Relaxed structures: La2Pd4InAl

Films of La2Pd4InAl with (10-10) faces were cut to different thicknesses. Each has the bulk's composition, and bare surfaces. The in-plane lattice was held at the bulk's, and all atoms relaxed.

La2Pd4InAl (P-3m1), relaxed in PBEsol (VASP):
{"group": "P-3m1", "cell": {"a": 4.521, "c": 9.361}, "sites": [["Al", "1b", 0, 0, 0.5], ["In", "1a", 0, 0, 0], ["La", "2d", "1/3", "2/3", 0.2521], ["Pd", "2d", "1/3", "2/3", 0.5684], ["Pd", "2d", "1/3", "2/3", 0.9203]]}

The (10-10) surface of La2Pd4InAl (P-3m1), 3.9 Å film, relaxed in r2SCAN (VASP):
8
Lattice="4.5554 0 0 0 9.5576 0 0 0 15.6103" pbc="T T F"
La 0 2.448 6.502
Pd 0 5.711 6.824
Pd 0 8.481 6.832
In 2.278 0 7.805
Al 2.278 4.779 7.805
Pd 0 1.076 8.779
Pd 0 3.846 8.787
La 0 7.11 9.108

The (10-10) surface of La2Pd4InAl (P-3m1), 3.9 Å film, relaxed in PBEsol (VASP):
8
Lattice="4.5209 0 0 0 9.3609 0 0 0 15.6103" pbc="T T F"
La 0 2.394 6.514
Pd 0 5.587 6.809
Pd 0 8.316 6.817
In 2.26 0 7.805
Al 2.26 4.68 7.805
Pd 0 1.045 8.794
Pd 0 3.774 8.801
La 0 6.967 9.096

The (10-10) surface of La2Pd4InAl (P-3m1), 7.8 Å film, relaxed in r2SCAN (VASP):
16
Lattice="4.5554 0 0 0 9.5576 0 0 0 19.5257" pbc="T T F"
Pd 0 8.407 6.667
La 0 2.446 6.763
Pd 0 5.553 6.761
In 2.278 9.508 7.59
Al 2.278 4.893 7.819
Pd 0 0.677 9.061
Pd 0 4.143 9.13
La 0 7.19 9.185
La 2.278 2.367 10.341
Pd 2.278 5.415 10.396
Pd 2.278 8.88 10.465
Al 0 4.665 11.707
In 0 0.05 11.935
Pd 2.278 4.005 12.764
La 2.278 7.112 12.763
Pd 2.278 1.151 12.859

The (10-10) surface of La2Pd4InAl (P-3m1), 7.8 Å film, relaxed in PBEsol (VASP):
16
Lattice="4.5209 0 0 0 9.3609 0 0 0 19.5257" pbc="T T F"
Pd 0 8.241 6.688
La 0 2.393 6.758
Pd 0 5.447 6.781
In 2.26 9.287 7.627
Al 2.26 4.808 7.829
Pd 0 0.691 9.061
Pd 0 4.023 9.129
La 0 7.039 9.199
La 2.26 2.321 10.327
Pd 2.26 5.338 10.396
Pd 2.26 8.67 10.465
Al 0 4.553 11.696
In 0 0.074 11.899
Pd 2.26 3.914 12.745
Pd 2.26 1.12 12.838
La 2.26 6.968 12.768

The (10-10) surface of La2Pd4InAl (P-3m1), 11.7 Å film, relaxed in r2SCAN (VASP):
24
Lattice="4.5554 0 0 0 9.5576 0 0 0 23.441" pbc="T T F"
Pd 0 8.367 6.64
La 0 2.455 6.722
Pd 0 5.476 6.789
In 2.278 9.517 7.534
Al 2.278 4.823 7.877
Pd 0 0.748 8.988
La 0 7.164 9.141
Pd 0 4.065 9.186
Pd 2.278 8.918 10.337
La 2.278 2.389 10.424
Pd 2.278 5.384 10.439
In 0 0 11.721
Al 0 4.779 11.721
Pd 2.278 4.174 13.002
La 2.278 7.169 13.017
Pd 2.278 0.64 13.104
La 0 2.394 14.3
Pd 0 5.492 14.255
Pd 0 8.81 14.453
Al 2.278 4.734 15.564
In 2.278 0.041 15.908
Pd 0 4.082 16.652
La 0 7.103 16.719
Pd 0 1.191 16.801

The (10-10) surface of La2Pd4InAl (P-3m1), 11.7 Å film, relaxed in PBEsol (VASP):
24
Lattice="4.5209 0 0 0 9.3609 0 0 0 23.441" pbc="T T F"
La 0 2.402 6.738
Pd 0 8.206 6.679
Pd 0 5.376 6.821
In 2.26 9.304 7.588
Al 2.26 4.737 7.901
Pd 0 0.752 9.012
Pd 0 3.953 9.194
La 0 7.018 9.17
La 2.26 2.334 10.426
Pd 2.26 8.704 10.358
Pd 2.26 5.299 10.452
In 0 0 11.721
Al 0 4.68 11.721
Pd 2.26 4.062 12.989
La 2.26 7.027 13.015
Pd 2.26 0.657 13.083
Pd 0 5.408 14.247
La 0 2.343 14.271
Pd 0 8.609 14.429
Al 2.26 4.624 15.54
In 2.26 0.057 15.853
Pd 0 3.985 16.621
La 0 6.959 16.703
Pd 0 1.155 16.762
